Relaxed structures: CoB2O4

In CoB2O4, every Co atom was replaced by Fe, Cu or Zn. Each began in the structure of CoB2O4, and the atoms and the lattice relaxed within its symmetry.

CoB2O4 (C2/c), spin-polarized, not the ground state, relaxed in PBEsol+U (VASP):
{"group": "C2/c", "cell": {"a": 9.314, "b": 5.488, "c": 4.39, "beta": 107.71}, "sites": [["B", "8f", 0.1825, 0.3941, 0.87], ["Co", "4e", 0, 0.1256, 0.25], ["O", "8f", 0.1351, 0.4055, 0.5277], ["O", "8f", 0.1458, 0.1492, 0.9851]]}

CoB2O4 (C2/c), spin-polarized, not the ground state, relaxed in MS-B86bl (VASP):
{"group": "C2/c", "cell": {"a": 9.449, "b": 5.559, "c": 4.421, "beta": 107.26}, "sites": [["B", "8f", 0.1834, 0.3945, 0.8726], ["Co", "4e", 0, 0.1253, 0.25], ["O", "8f", 0.1368, 0.4079, 0.5322], ["O", "8f", 0.147, 0.1506, 0.9859]]}

FeB2O4 (C2/c), spin-polarized, not the ground state, relaxed in HSE06 (our DFT code):
{"group": "C2/c", "cell": {"a": 9.495, "b": 5.656, "c": 4.426, "beta": 107.75}, "sites": [["B", "8f", 0.1889, 0.3916, 0.8795], ["Fe", "4e", 0, 0.1647, 0.25], ["O", "8f", 0.1412, 0.4163, 0.5391], ["O", "8f", 0.1472, 0.1537, 0.9802]]}

FeB2O4 (C2/c), spin-polarized, not the ground state, relaxed in MS-B86bl (VASP):
{"group": "C2/c", "cell": {"a": 9.74, "b": 5.584, "c": 4.447, "beta": 109.59}, "sites": [["B", "8f", 0.1855, 0.3937, 0.3724], ["Fe", "4e", 0, 0.1298, 0.75], ["O", "8f", 0.1377, 0.4104, 0.0277], ["O", "8f", 0.149, 0.151, 0.4767]]}

CuB2O4 (C2/c), spin-polarized, not the ground state, unstable to distortion according to a learned potential, relaxed in HSE06 (our DFT code):
{"group": "C2/c", "cell": {"a": 9.1, "b": 5.851, "c": 4.355, "beta": 103.4}, "sites": [["B", "8f", 0.1923, 0.3919, 0.3844], ["Cu", "4e", 0, 0.1898, 0.75], ["O", "8f", 0.1418, 0.1659, 0.4912], ["O", "8f", 0.1472, 0.4172, 0.0492]]}

CuB2O4 (C2/c), spin-polarized, not the ground state, unstable to distortion according to a learned potential, relaxed in PBEsol (our DFT code):
{"group": "C2/c", "cell": {"a": 9.094, "b": 5.784, "c": 4.359, "beta": 103.77}, "sites": [["B", "8f", 0.1892, 0.3926, 0.3797], ["Cu", "4e", 0, 0.1753, 0.75], ["O", "8f", 0.1423, 0.1615, 0.4903], ["O", "8f", 0.144, 0.414, 0.0432]]}

CuB2O4 (C2/c), spin-polarized, not the ground state, unstable to distortion according to a learned potential, relaxed in r2SCAN (our DFT code):
{"group": "C2/c", "cell": {"a": 9.091, "b": 5.796, "c": 4.362, "beta": 103.73}, "sites": [["B", "8f", 0.1898, 0.3926, 0.3815], ["Cu", "4e", 0, 0.1782, 0.75], ["O", "8f", 0.1419, 0.1623, 0.4903], ["O", "8f", 0.1449, 0.4153, 0.0462]]}

CuB2O4 (C2/c), spin-polarized, not the ground state, unstable to distortion according to a learned potential, relaxed in MS-B86bl (VASP):
{"group": "C2/c", "cell": {"a": 9.205, "b": 5.94, "c": 4.389, "beta": 103.0}, "sites": [["B", "8f", 0.1923, 0.3922, 0.3837], ["Cu", "4e", 0, 0.1908, 0.75], ["O", "8f", 0.1421, 0.1671, 0.4916], ["O", "8f", 0.1478, 0.4176, 0.0491]]}

ZnB2O4 (C2/c), relaxed in PBEsol+U (VASP):
{"group": "C2/c", "cell": {"a": 9.096, "b": 5.555, "c": 4.398, "beta": 106.92}, "sites": [["B", "8f", 0.1856, 0.3916, 0.873], ["O", "8f", 0.1371, 0.4077, 0.5308], ["O", "8f", 0.1419, 0.1512, 0.9847], ["Zn", "4e", 0, 0.1666, 0.25]]}

ZnB2O4 (C2/c), relaxed in MS-B86bl (VASP):
{"group": "C2/c", "cell": {"a": 9.324, "b": 6.071, "c": 4.393, "beta": 103.48}, "sites": [["B", "8f", 0.196, 0.3903, 0.3882], ["O", "8f", 0.1429, 0.1697, 0.4875], ["O", "8f", 0.15, 0.4226, 0.0521], ["Zn", "4e", 0, 0.2174, 0.75]]}

ZnB2O4 (C2/c), relaxed in HISS (our DFT code):
{"group": "C2/c", "cell": {"a": 9.211, "b": 5.789, "c": 4.362, "beta": 105.21}, "sites": [["B", "8f", 0.1924, 0.3904, 0.8843], ["O", "8f", 0.1438, 0.1617, 0.9856], ["O", "8f", 0.1452, 0.4183, 0.5462], ["Zn", "4e", 0, 0.1965, 0.25]]}
